Relaxed structures from a DFT study of interstitial P in Dy2O3 (Ia-3)

They can include metastable forms and reference structures, such as a clean host or a free molecule. Learned potentials proposed many of the starting structures, and made any amorphous part.

A periodic cell (Dy32O48P, net moment 1 μB), relaxed in HSE06:
81
Lattice="0 0 -10.5989 0 10.5989 0 10.5989 0 0" pbc="T T T"
Dy 7.928 2.303 -10.568
Dy 2.691 3.014 -10.568
Dy 0.004 5.36 -10.571
Dy 0.016 10.555 -10.57
O 1.483 6.718 -9.583
O 9.136 9.198 -9.583
O 3.808 1.38 -9.539
O 6.812 3.937 -9.539
O 9.585 1.503 -9.27
O 1.034 3.814 -9.27
O 6.356 6.801 -9.229
O 4.263 9.114 -9.229
O 6.65 1.05 -9.123
O 3.969 4.266 -9.123
O 9.23 6.363 -9.08
O 1.39 9.552 -9.08
Dy 5.309 2.658 -8.289
Dy 0.01 7.957 -8.274
Dy 2.38 5.363 -8.016
Dy 8.239 10.552 -8.016
Dy 2.993 0.011 -7.934
Dy 7.626 5.307 -7.934
Dy 0.01 2.659 -7.619
Dy 5.309 7.958 -7.617
O 1.361 1.051 -6.784
O 9.258 4.266 -6.785
O 3.956 6.376 -6.801
O 6.663 9.54 -6.8
O 4.279 1.509 -6.672
O 6.34 3.807 -6.673
O 1.083 6.825 -6.677
O 9.537 9.09 -6.677
O 8.938 1.322 -6.546
O 1.681 3.994 -6.547
O 6.807 6.671 -6.344
O 3.812 9.244 -6.345
Dy 5.308 0.001 -5.295
Dy 10.499 0.02 -5.34
Dy 2.701 2.383 -5.348
Dy 7.917 2.934 -5.35
Dy 0.12 5.299 -5.341
Dy 5.311 5.315 -5.296
Dy 2.668 7.636 -5.3
Dy 7.951 8.279 -5.301
P 0.009 2.661 -4.478
O 6.797 1.369 -4.251
O 3.822 3.948 -4.251
O 9.141 6.674 -4.28
O 1.479 9.242 -4.28
O 1.183 1.407 -3.904
O 9.436 3.909 -3.906
O 4.265 6.813 -3.923
O 6.355 9.103 -3.923
O 3.95 1.05 -3.806
O 6.669 4.267 -3.807
O 1.398 6.359 -3.805
O 9.222 9.555 -3.805
Dy 5.31 2.658 -2.996
Dy 0.011 7.958 -3.016
Dy 8.273 5.358 -2.652
Dy 2.347 10.557 -2.652
Dy 7.624 0.014 -2.648
Dy 2.995 5.303 -2.647
Dy 5.309 7.958 -2.31
Dy 0.011 2.657 -1.958
O 6.672 6.367 -1.503
O 3.947 9.549 -1.503
O 9.219 1.011 -1.431
O 6.346 1.509 -1.373
O 4.273 3.807 -1.373
O 1.401 4.305 -1.431
O 9.546 6.824 -1.38
O 1.072 9.092 -1.38
O 1.542 1.353 -1.001
O 9.079 3.963 -1.002
O 3.815 6.673 -1.035
O 6.804 9.242 -1.035
Dy 5.291 0.012 -0.012
Dy 5.329 5.304 -0.013
Dy 7.952 7.618 -0.001
Dy 2.668 8.297 -0.002

A periodic cell (Dy32O48P, charge -1), relaxed in HSE06:
81
Lattice="0 0 -10.5989 0 10.5989 0 10.5989 0 0" pbc="T T T"
Dy 7.931 2.308 -10.558
Dy 2.688 3.009 -10.559
Dy 10.587 5.358 -10.561
Dy 0.034 10.557 -10.561
O 1.478 6.715 -9.589
O 9.142 9.201 -9.589
O 3.819 1.377 -9.537
O 6.8 3.941 -9.538
O 9.587 1.502 -9.261
O 1.033 3.814 -9.26
O 6.346 6.809 -9.234
O 4.273 9.109 -9.234
O 6.653 1.05 -9.12
O 3.967 4.264 -9.12
O 9.217 6.38 -9.081
O 1.401 9.536 -9.081
Dy 5.31 2.658 -8.282
Dy 0.01 7.957 -8.266
Dy 2.371 5.364 -8.018
Dy 8.249 10.553 -8.016
Dy 3.003 0.004 -7.934
Dy 7.614 5.313 -7.935
Dy 0.008 2.659 -7.592
Dy 5.308 7.958 -7.61
O 1.368 1.04 -6.848
O 9.249 4.281 -6.845
O 3.958 6.368 -6.81
O 6.661 9.547 -6.81
O 4.282 1.501 -6.673
O 6.337 3.816 -6.673
O 1.081 6.818 -6.687
O 9.538 9.096 -6.688
O 8.935 1.316 -6.542
O 1.683 4.003 -6.542
O 6.803 6.679 -6.339
O 3.816 9.237 -6.338
Dy 5.314 0.011 -5.291
Dy 10.519 0.068 -5.331
Dy 2.668 2.37 -5.343
Dy 7.95 2.949 -5.345
Dy 0.101 5.251 -5.334
Dy 5.305 5.307 -5.292
Dy 2.654 7.62 -5.303
Dy 7.964 8.295 -5.303
O 6.803 1.38 -4.252
P 0.005 2.662 -4.339
O 3.819 3.938 -4.251
O 9.139 6.73 -4.271
O 1.477 9.182 -4.272
O 1.296 1.266 -4.023
O 9.33 4.043 -4.016
O 4.258 6.806 -3.924
O 6.362 9.109 -3.924
O 3.995 1.033 -3.785
O 6.628 4.282 -3.789
O 1.389 6.34 -3.81
O 9.229 9.574 -3.81
Dy 5.31 2.658 -2.99
Dy 0.01 7.956 -3.023
Dy 7.643 0.033 -2.656
Dy 2.977 5.284 -2.655
Dy 8.265 5.372 -2.672
Dy 2.355 10.544 -2.671
Dy 5.31 7.957 -2.322
Dy 0.011 2.66 -1.908
O 6.658 6.379 -1.496
O 3.962 9.535 -1.495
O 9.213 0.993 -1.393
O 6.354 1.515 -1.365
O 4.267 3.802 -1.364
O 1.407 4.324 -1.392
O 9.544 6.826 -1.373
O 1.075 9.087 -1.373
O 1.57 1.335 -1.001
O 9.05 3.981 -1
O 3.808 6.666 -1.043
O 6.81 9.25 -1.044
Dy 5.296 0.013 -0.019
Dy 5.322 5.306 -0.018
Dy 7.949 7.623 -0.006
Dy 2.67 8.293 -0.005

A periodic cell (Dy32O48P, charge -2, net moment 1 μB), relaxed in HSE06:
81
Lattice="0 0 -10.5989 0 10.5989 0 10.5989 0 0" pbc="T T T"
Dy 0.075 5.34 -10.584
Dy 5.374 5.289 -10.578
Dy 8.059 7.658 -10.567
Dy 2.762 2.997 -10.537
Dy 0.107 0.133 -10.435
O 4.005 1.377 -9.632
O 6.884 3.931 -9.55
O 1.579 6.685 -9.546
O 9.219 9.292 -9.533
O 6.795 0.924 -9.312
O 9.456 1.727 -9.256
O 4.427 8.989 -9.338
O 1.12 3.866 -9.241
O 6.446 6.796 -9.248
O 1.613 9.47 -9.167
O 4.007 4.284 -9.081
O 9.332 6.403 -9.063
Dy 5.547 2.532 -8.206
Dy 0.074 8.062 -8.208
Dy 3.39 10.508 -8.063
Dy 2.386 5.317 -7.944
Dy 7.647 5.353 -7.949
Dy 8.31 0.166 -7.8
Dy 10.525 2.839 -7.687
P 0.958 0.395 -7.583
Dy 5.4 7.904 -7.604
O 9.223 4.36 -6.762
O 3.963 6.367 -6.776
O 6.773 9.396 -6.841
O 4.108 1.531 -6.727
O 6.832 1.468 -6.738
O 6.303 4.022 -6.722
O 1.12 6.816 -6.643
O 9.493 9.01 -6.544
O 1.514 3.901 -6.367
O 6.834 6.658 -6.304
O 3.995 9.226 -6.346
O 9.412 1.499 -6.167
Dy 5.563 0.171 -5.45
Dy 7.879 2.931 -5.412
Dy 2.699 2.328 -5.291
Dy 0.049 5.303 -5.262
Dy 5.324 5.322 -5.293
Dy 2.727 7.683 -5.308
Dy 7.954 8.231 -5.249
Dy 10.559 10.523 -5.157
O 3.806 3.926 -4.264
O 9.173 6.653 -4.209
O 1.567 9.227 -4.188
O 6.922 1.419 -4.071
O 4.01 1.073 -3.851
O 1.121 1.481 -3.946
O 9.632 3.808 -3.914
O 4.291 6.826 -3.923
O 6.399 9.173 -3.935
O 6.694 4.272 -3.808
O 1.443 6.356 -3.783
O 9.273 9.48 -3.71
Dy 5.349 2.644 -2.99
Dy 0.082 7.94 -2.927
Dy 8.346 5.274 -2.66
Dy 2.394 0.023 -2.642
Dy 7.701 0.001 -2.616
Dy 3.05 5.299 -2.642
Dy 0.073 2.67 -2.311
Dy 5.392 7.947 -2.344
O 3.994 9.513 -1.567
O 9.341 1.054 -1.474
O 1.45 4.275 -1.48
O 6.753 6.347 -1.493
O 6.367 1.489 -1.412
O 4.327 3.804 -1.362
O 9.619 6.804 -1.347
O 1.093 9.158 -1.335
O 9.189 3.956 -1.059
O 3.891 6.643 -1.068
O 6.893 9.194 -1.08
O 1.604 1.408 -1.037
Dy 7.963 2.339 -0.074
Dy 2.729 8.255 -0.062
Dy 5.412 10.576 -0.089

A periodic cell (Dy32O48P, charge -3), relaxed in HSE06:
81
Lattice="0 0 -10.5989 0 10.5989 0 10.5989 0 0" pbc="T T T"
Dy 0.07 5.333 -10.571
Dy 5.382 5.271 -10.589
Dy 8.075 7.668 -10.558
Dy 2.748 2.993 -10.512
Dy 0.179 0.129 -10.362
O 4.013 1.362 -9.662
O 6.898 3.916 -9.554
O 1.595 6.644 -9.564
O 9.239 9.303 -9.517
O 4.447 8.935 -9.39
O 6.798 0.902 -9.32
O 6.458 6.782 -9.255
O 1.628 9.376 -9.252
O 9.475 1.692 -9.226
O 1.097 3.865 -9.223
O 4.008 4.28 -9.078
O 9.34 6.412 -9.051
Dy 5.536 2.513 -8.218
Dy 0.119 8.088 -8.219
Dy 3.37 10.465 -8.113
Dy 2.38 5.315 -7.936
Dy 7.646 5.349 -7.947
Dy 8.31 0.179 -7.783
Dy 10.5 2.843 -7.645
Dy 5.4 7.896 -7.618
P 1.148 0.66 -7.345
O 6.778 9.391 -6.857
O 4.145 1.498 -6.757
O 3.96 6.37 -6.781
O 6.812 1.476 -6.75
O 6.275 4.028 -6.735
O 9.191 4.387 -6.712
O 1.119 6.832 -6.64
O 9.521 9.059 -6.568
O 4.005 9.206 -6.37
O 1.509 3.961 -6.34
O 6.833 6.66 -6.306
O 9.302 1.511 -6.115
Dy 5.546 0.169 -5.473
Dy 2.654 2.273 -5.375
Dy 7.838 2.948 -5.403
Dy 5.303 5.32 -5.295
Dy 2.717 7.706 -5.311
Dy 7.973 8.246 -5.27
Dy 10.549 -0.001 -5.169
Dy 0.045 5.311 -5.248
O 3.8 3.918 -4.279
O 9.158 6.663 -4.203
O 1.556 9.235 -4.188
O 6.891 1.417 -4.072
O 6.407 9.161 -3.95
O 3.995 1.057 -3.882
O 1.117 1.501 -3.903
O 9.628 3.816 -3.892
O 4.282 6.83 -3.932
O 6.67 4.282 -3.788
O 1.438 6.369 -3.771
O 9.258 9.478 -3.717
Dy 5.315 2.631 -3.002
Dy 0.074 7.964 -2.933
Dy 2.386 0.028 -2.652
Dy 3.041 5.277 -2.659
Dy 8.346 5.275 -2.652
Dy 7.705 0.005 -2.626
Dy 5.404 7.934 -2.358
Dy 0.071 2.664 -2.292
O 4.006 9.504 -1.599
O 9.348 1.041 -1.458
O 1.446 4.273 -1.467
O 6.764 6.348 -1.481
O 6.369 1.49 -1.414
O 4.312 3.782 -1.357
O 1.093 9.168 -1.362
O 9.622 6.806 -1.341
O 3.917 6.606 -1.101
O 6.908 9.191 -1.093
O 1.611 1.409 -1.022
O 9.177 3.951 -1.043
Dy 7.98 2.307 -0.064
Dy 2.728 8.224 -0.106
Dy 5.412 10.56 -0.104

A periodic cell (Dy32O48P, charge +5), relaxed in DD-RSH-CAM:
81
Lattice="0 0 -10.5989 0 10.5989 0 10.5989 0 0" pbc="T T T"
O 3.882 1.373 -9.576
O 6.743 3.941 -9.58
O 1.455 6.74 -9.534
O 9.096 9.185 -9.482
O 6.786 1.12 -9.169
O 0.953 3.817 -9.247
O 6.297 6.784 -9.221
O 4.272 9.097 -9.237
O 3.864 4.242 -9.108
O 9.168 6.24 -9.144
O 1.313 9.746 -8.867
O 10.235 0.938 -8.824
Dy 5.29 2.719 -8.313
Dy 10.518 7.67 -8.342
P 0.45 0.001 -7.95
Dy 3.335 0.001 -7.95
Dy 7.523 5.3 -7.95
Dy 2.309 5.299 -7.95
Dy 8.111 10.597 -7.949
Dy 10.518 2.93 -7.558
Dy 5.292 7.88 -7.586
O 10.236 9.661 -7.076
O 1.313 0.855 -7.035
O 9.167 4.36 -6.755
O 3.863 6.359 -6.793
O 4.272 1.501 -6.663
O 6.297 3.814 -6.679
O 0.953 6.783 -6.653
O 6.784 9.479 -6.73
O 9.095 1.415 -6.419
O 1.454 3.86 -6.365
O 6.742 6.657 -6.319
O 3.882 9.226 -6.324
Dy 2.722 2.365 -5.256
Dy 7.885 3.023 -5.288
Dy 5.24 5.3 -5.295
Dy 2.615 7.647 -5.295
Dy 5.306 0.013 -5.234
Dy 10.583 5.297 -5.215
Dy 7.761 8.179 -5.133
Dy 10.47 0.16 -5.009
O 6.799 1.37 -4.251
O 3.755 3.928 -4.258
O 1.413 9.308 -4.263
O 9.086 6.668 -4.244
O 1.081 1.572 -3.945
O 9.519 3.776 -3.919
O 4.212 6.807 -3.933
O 6.292 9.087 -3.887
O 3.929 1.057 -3.81
O 6.628 4.272 -3.809
O 1.36 6.37 -3.798
O 9.154 9.535 -3.843
Dy 5.267 2.694 -2.996
Dy 10.588 7.908 -3.008
Dy 2.353 0 -2.651
Dy 7.541 0.002 -2.651
Dy 2.962 5.3 -2.65
Dy 8.242 5.298 -2.649
Dy 10.586 2.691 -2.294
Dy 5.266 7.907 -2.305
O 9.154 1.063 -1.458
O 1.36 4.228 -1.503
O 6.628 6.329 -1.494
O 3.929 9.543 -1.491
O 6.29 1.513 -1.414
O 4.21 3.792 -1.368
O 9.517 6.824 -1.382
O 1.081 9.028 -1.357
O 9.087 3.93 -1.055
O 6.8 9.23 -1.051
O 1.414 1.293 -1.038
O 3.755 6.672 -1.042
Dy 10.472 10.439 -0.293
Dy 7.761 2.42 -0.17
Dy 10.583 5.304 -0.087
Dy 5.306 10.585 -0.066
Dy 2.616 2.951 -0.004
Dy 5.242 5.299 -0.009
Dy 7.884 7.576 -0.013
Dy 2.721 8.235 -0.046

A periodic cell (Dy32O48P, charge +4, net moment 1 μB), relaxed in DD-RSH-CAM:
81
Lattice="0 0 -10.5989 0 10.5989 0 10.5989 0 0" pbc="T T T"
Dy 5.292 5.299 -10.594
Dy 5.376 10.596 -10.571
Dy 2.737 3.092 -10.52
Dy 7.84 7.487 -10.51
P 0.874 0.872 -9.732
O 3.869 1.387 -9.583
O 6.807 3.947 -9.565
O 1.484 6.835 -9.501
O 9.048 9.142 -9.489
O 10.026 1.222 -9.409
O 1.198 10.024 -9.382
O 1.022 3.868 -9.218
O 6.277 6.756 -9.177
O 4.196 9.143 -9.206
O 6.836 1.103 -9.122
O 3.925 4.267 -9.087
O 9.234 6.328 -9.062
Dy 5.36 2.678 -8.283
Dy 10.519 7.891 -8.23
Dy 3.092 0.084 -7.868
Dy 7.598 5.294 -7.908
Dy 2.322 5.359 -7.926
Dy 8.288 10.54 -7.877
Dy 5.292 7.951 -7.589
Dy 0.085 2.737 -7.513
O 9.246 4.258 -6.789
O 3.937 6.355 -6.783
O 6.696 9.558 -6.795
O 1.388 1.021 -6.736
O 4.267 1.517 -6.68
O 6.356 3.82 -6.668
O 1.04 6.806 -6.657
O 9.577 9.113 -6.58
O 9.144 1.398 -6.41
O 1.518 3.924 -6.338
O 6.811 6.7 -6.32
O 3.816 9.245 -6.346
Dy 5.299 0.01 -5.313
Dy 7.952 3.015 -5.313
Dy 0.011 5.291 -5.306
Dy 5.312 5.311 -5.293
Dy 2.697 7.598 -5.31
Dy 7.941 8.27 -5.263
Dy 10.597 0.033 -5.229
Dy 2.679 2.321 -5.245
O 6.757 1.427 -4.328
O 9.13 6.67 -4.252
O 1.544 9.233 -4.276
O 3.821 3.936 -4.249
O 9.559 3.809 -3.909
O 4.285 6.811 -3.904
O 6.353 9.13 -3.934
O 3.948 1.039 -3.798
O 1.104 1.483 -3.77
O 6.701 4.284 -3.794
O 1.428 6.277 -3.848
O 9.296 9.59 -3.556
Dy 0.094 7.839 -3.117
Dy 5.295 2.697 -3.007
Dy 7.488 0.094 -2.765
Dy 3.016 5.291 -2.653
Dy 8.271 5.341 -2.664
Dy 2.375 10.518 -2.713
Dy 10.541 2.727 -2.317
Dy 5.342 7.941 -2.334
O 9.143 1.116 -1.557
O 1.399 4.195 -1.462
O 6.67 6.352 -1.475
O 1.116 9.048 -1.462
O 4.025 9.577 -1.491
O 6.329 1.543 -1.371
O 4.259 3.815 -1.359
O 9.591 7.048 -1.309
O 9.114 4.024 -1.028
O 3.809 6.695 -1.046
O 7.05 9.296 -1.014
Dy 9.779 9.779 -0.825
O 1.224 1.196 -0.58
Dy 7.892 2.375 -0.086
Dy 2.728 8.288 -0.064
Dy 0.034 5.375 -0.009

A periodic cell (Dy32O48P, charge +3), relaxed in DD-RSH-CAM:
81
Lattice="0 0 -10.5989 0 10.5989 0 10.5989 0 0" pbc="T T T"
Dy 5.289 5.29 -10.595
Dy 7.857 7.506 -10.56
Dy 5.38 10.595 -10.572
Dy 2.709 3.062 -10.481
P 0.958 0.957 -9.646
O 3.94 1.403 -9.585
O 6.82 3.946 -9.569
O 9.998 1.186 -9.462
O 1.486 6.845 -9.5
O 9.006 9.131 -9.492
O 1.143 9.996 -9.418
O 1.02 3.939 -9.203
O 6.288 6.769 -9.197
O 4.184 9.157 -9.202
O 6.845 1.103 -9.12
O 3.925 4.265 -9.074
O 9.238 6.348 -9.072
Dy 5.374 2.677 -8.288
Dy 10.528 7.917 -8.243
Dy 3.063 0.124 -7.897
Dy 7.615 5.303 -7.919
Dy 2.316 5.372 -7.927
Dy 8.301 10.556 -7.889
Dy 5.289 7.962 -7.598
Dy 0.124 2.708 -7.542
O 9.26 4.243 -6.809
O 3.939 6.37 -6.778
O 6.695 9.569 -6.804
O 1.402 1.02 -6.665
O 4.265 1.53 -6.68
O 6.37 3.827 -6.666
O 1.037 6.819 -6.658
O 9.581 9.121 -6.602
O 9.159 1.404 -6.42
O 3.795 9.259 -6.361
O 1.531 3.924 -6.339
O 6.807 6.7 -6.339
Dy 5.29 0.009 -5.317
Dy 7.962 3.006 -5.317
Dy 0.01 5.288 -5.315
Dy 5.317 5.316 -5.288
Dy 2.686 7.614 -5.301
Dy 7.944 8.277 -5.277
Dy 10.595 0.032 -5.225
Dy 2.678 2.316 -5.232
O 6.769 1.407 -4.318
O 9.111 6.653 -4.274
O 1.533 9.238 -4.256
O 3.827 3.939 -4.235
O 6.331 9.111 -3.952
O 9.57 3.8 -3.911
O 4.267 6.805 -3.905
O 3.947 1.035 -3.786
O 1.104 1.483 -3.76
O 6.701 4.265 -3.798
O 1.407 6.286 -3.836
O 9.255 9.562 -3.658
Dy 0.046 7.855 -3.099
Dy 5.303 2.685 -2.992
Dy 7.505 0.044 -2.749
Dy 8.278 5.328 -2.661
Dy 2.363 10.527 -2.687
Dy 3.007 5.288 -2.643
Dy 10.556 2.715 -2.304
Dy 5.328 7.943 -2.328
O 9.131 1.112 -1.6
O 6.654 6.331 -1.493
O 1.111 9.006 -1.474
O 4.003 9.579 -1.483
O 6.348 1.533 -1.367
O 1.404 4.183 -1.446
O 4.245 3.795 -1.346
O 9.564 6.947 -1.349
O 9.122 4.002 -1.025
O 3.801 6.694 -1.036
O 6.946 9.255 -1.041
O 1.188 1.142 -0.607
Dy 9.979 9.978 -0.626
Dy 7.918 2.361 -0.076
Dy 2.715 8.3 -0.051
Dy 0.033 5.38 -0.01

A periodic cell (Dy32O48P, charge +2, net moment 1 μB), relaxed in DD-RSH-CAM:
81
Lattice="0 0 -10.5989 0 10.5989 0 10.5989 0 0" pbc="T T T"
O 3.903 1.408 -9.619
O 6.783 3.941 -9.572
O 1.438 6.792 -9.49
O 9.173 9.195 -9.524
O 9.526 1.55 -9.301
O 1.031 3.873 -9.256
O 4.292 9.078 -9.264
O 6.328 6.793 -9.223
O 6.681 1.036 -9.104
O 3.908 4.266 -9.106
O 9.187 6.275 -9.1
O 1.444 9.898 -9.019
Dy 5.337 2.703 -8.321
Dy 10.427 7.769 -8.18
Dy 3.442 0.028 -7.977
Dy 2.298 5.311 -7.946
Dy 7.544 5.3 -7.942
Dy 8.284 10.574 -7.929
P 0.692 10.494 -7.776
Dy 10.467 2.831 -7.696
Dy 5.305 7.902 -7.587
O 1.5 1.149 -7.299
O 9.176 4.319 -6.776
O 3.893 6.343 -6.783
O 6.616 9.562 -6.793
O 6.335 3.801 -6.67
O 4.301 1.536 -6.649
O 1.018 6.748 -6.635
O 9.348 8.934 -6.567
O 9.18 1.377 -6.358
O 1.444 3.875 -6.378
O 6.736 6.641 -6.332
O 3.831 9.223 -6.317
Dy 2.67 2.347 -5.293
Dy 7.928 2.988 -5.291
Dy 5.256 5.278 -5.298
Dy 2.623 7.62 -5.295
Dy 10.588 5.279 -5.248
Dy 7.842 8.191 -5.223
Dy 5.318 10.593 -5.242
Dy 10.419 10.483 -5.129
O 6.801 1.37 -4.255
O 3.752 3.911 -4.261
O 9.088 6.636 -4.211
O 1.44 9.218 -4.225
O 1.021 1.468 -4.032
O 9.52 3.787 -3.929
O 4.237 6.79 -3.924
O 6.296 9.118 -3.885
O 3.904 1.064 -3.802
O 6.639 4.246 -3.809
O 1.364 6.336 -3.786
O 9.177 9.489 -3.713
Dy 5.282 2.659 -2.985
Dy 10.589 7.89 -2.947
Dy 2.307 10.596 -2.661
Dy 7.565 0.004 -2.648
Dy 2.981 5.299 -2.65
Dy 8.251 5.279 -2.636
Dy 0.002 2.676 -2.348
Dy 5.279 7.935 -2.308
O 9.203 1.074 -1.566
O 1.37 4.255 -1.509
O 6.644 6.346 -1.489
O 3.921 9.552 -1.507
O 6.341 1.506 -1.393
O 4.237 3.809 -1.375
O 9.515 6.794 -1.354
O 1.04 9.091 -1.318
O 1.466 1.367 -1.079
O 9.124 3.932 -1.055
O 3.757 6.68 -1.031
O 6.815 9.223 -1.044
Dy 10.475 0.032 -0.153
Dy 5.348 0.011 -0.065
Dy 7.923 2.35 -0.033
Dy 2.636 2.985 -0.004
Dy 0.006 5.325 -0.045
Dy 5.273 5.304 -0.004
Dy 7.922 7.599 -0.001
Dy 2.679 8.268 -0.033

A periodic cell (Dy32O48P, charge +1), relaxed in DD-RSH-CAM:
81
Lattice="0 0 -10.5989 0 10.5989 0 10.5989 0 0" pbc="T T T"
Dy 2.635 2.972 -10.592
Dy 5.251 5.317 -10.591
Dy 7.922 7.598 -10.598
O 3.891 1.391 -9.597
O 6.762 3.952 -9.571
O 9.139 9.192 -9.552
O 1.443 6.783 -9.498
O 9.443 1.631 -9.328
O 1.029 3.86 -9.253
O 6.338 6.785 -9.217
O 4.307 9.059 -9.249
O 6.676 1.034 -9.107
O 3.9 4.255 -9.096
O 9.198 6.294 -9.089
O 1.491 9.92 -9.129
Dy 5.331 2.677 -8.318
Dy 10.461 7.817 -8.191
Dy 2.282 5.304 -7.945
Dy 7.562 5.286 -7.942
Dy 3.397 10.581 -7.932
Dy 8.325 10.595 -7.939
P 0.761 10.445 -7.756
Dy 10.474 2.759 -7.703
Dy 5.326 7.906 -7.577
O 1.533 1.221 -7.324
O 9.184 4.294 -6.778
O 3.892 6.343 -6.792
O 6.651 9.562 -6.793
O 6.329 3.8 -6.671
O 4.324 1.519 -6.641
O 1.008 6.74 -6.645
O 9.36 8.938 -6.585
O 1.449 3.885 -6.369
O 9.151 1.376 -6.321
O 6.751 6.63 -6.328
O 3.895 9.2 -6.282
Dy 2.658 2.323 -5.323
Dy 7.928 2.985 -5.294
Dy 5.248 5.277 -5.299
Dy 10.588 5.272 -5.262
Dy 2.609 7.637 -5.315
Dy 7.861 8.201 -5.233
Dy 10.463 10.464 -5.177
Dy 5.346 10.595 -5.245
O 3.743 3.903 -4.268
O 6.807 1.375 -4.229
O 9.091 6.641 -4.211
O 1.455 9.21 -4.191
O 1.018 1.462 -4.039
O 9.51 3.794 -3.927
O 4.224 6.791 -3.93
O 6.313 9.111 -3.882
O 3.9 1.054 -3.812
O 6.627 4.245 -3.802
O 1.358 6.342 -3.791
O 9.194 9.495 -3.741
Dy 5.265 2.649 -2.987
Dy 10.589 7.903 -2.936
Dy 2.969 5.298 -2.653
Dy 2.297 0.006 -2.65
Dy 8.242 5.291 -2.644
Dy 7.585 10.595 -2.637
Dy 10.598 2.67 -2.352
Dy 5.267 7.939 -2.31
O 9.205 1.082 -1.56
O 1.363 4.257 -1.504
O 6.627 6.343 -1.489
O 3.911 9.555 -1.5
O 6.317 1.484 -1.401
O 4.232 3.809 -1.37
O 9.51 6.788 -1.353
O 1.016 9.116 -1.314
O 1.461 1.385 -1.084
O 9.113 3.944 -1.071
O 3.74 6.689 -1.034
O 6.803 9.212 -1.049
Dy 10.487 0.069 -0.067
Dy 7.893 2.371 -0.053
Dy 5.341 0.001 -0.039
Dy 0.001 5.317 -0.032
Dy 2.654 8.304 -0.013

A periodic cell (Dy32O48P, net moment 1 μB), relaxed in DD-RSH-CAM:
81
Lattice="0 0 -10.5989 0 10.5989 0 10.5989 0 0" pbc="T T T"
Dy 7.926 2.302 -10.566
Dy 2.693 3.015 -10.566
Dy 0.006 5.362 -10.569
Dy 0.015 10.554 -10.568
O 1.483 6.719 -9.578
O 9.137 9.197 -9.578
O 3.811 1.381 -9.537
O 6.809 3.936 -9.537
O 9.582 1.5 -9.267
O 1.037 3.817 -9.268
O 6.359 6.799 -9.231
O 4.26 9.116 -9.231
O 6.649 1.052 -9.124
O 3.97 4.265 -9.125
O 9.228 6.366 -9.083
O 1.391 9.549 -9.083
Dy 5.309 2.659 -8.286
Dy 0.01 7.957 -8.272
Dy 2.382 5.362 -8.016
Dy 8.237 10.552 -8.015
Dy 2.993 0.011 -7.935
Dy 7.626 5.307 -7.935
Dy 0.01 2.658 -7.616
Dy 5.309 7.958 -7.621
O 1.364 1.052 -6.781
O 9.255 4.264 -6.782
O 3.956 6.379 -6.798
O 6.663 9.536 -6.797
O 4.275 1.508 -6.673
O 6.344 3.809 -6.673
O 1.086 6.824 -6.678
O 9.534 9.092 -6.678
O 8.942 1.32 -6.549
O 1.677 3.996 -6.549
O 6.804 6.673 -6.348
O 3.814 9.243 -6.349
Dy 5.307 0.002 -5.296
Dy 10.499 0.019 -5.341
Dy 2.699 2.387 -5.349
Dy 7.92 2.929 -5.35
Dy 0.119 5.299 -5.342
Dy 5.312 5.314 -5.297
Dy 2.669 7.638 -5.299
Dy 7.95 8.277 -5.301
P 0.009 2.66 -4.464
O 9.144 6.67 -4.278
O 1.476 9.246 -4.278
O 6.791 1.369 -4.249
O 3.828 3.947 -4.249
O 1.169 1.42 -3.908
O 9.45 3.896 -3.911
O 4.263 6.809 -3.923
O 6.357 9.106 -3.923
O 3.942 1.056 -3.811
O 6.677 4.261 -3.812
O 1.398 6.365 -3.808
O 9.221 9.549 -3.808
Dy 5.311 2.658 -2.996
Dy 0.011 7.958 -3.012
Dy 8.276 5.352 -2.654
Dy 2.344 10.563 -2.654
Dy 7.628 0.016 -2.65
Dy 2.991 5.301 -2.65
Dy 5.309 7.958 -2.313
Dy 0.01 2.658 -1.951
O 6.676 6.367 -1.504
O 3.944 9.549 -1.504
O 9.218 1.013 -1.423
O 6.348 1.507 -1.374
O 4.271 3.809 -1.375
O 1.402 4.303 -1.424
O 9.544 6.819 -1.381
O 1.074 9.097 -1.381
O 1.539 1.354 -1
O 9.081 3.963 -1
O 3.818 6.674 -1.04
O 6.802 9.241 -1.04
Dy 5.291 0.011 -0.013
Dy 5.329 5.305 -0.014
Dy 7.952 7.62 -0.002
Dy 2.668 8.295 -0.004
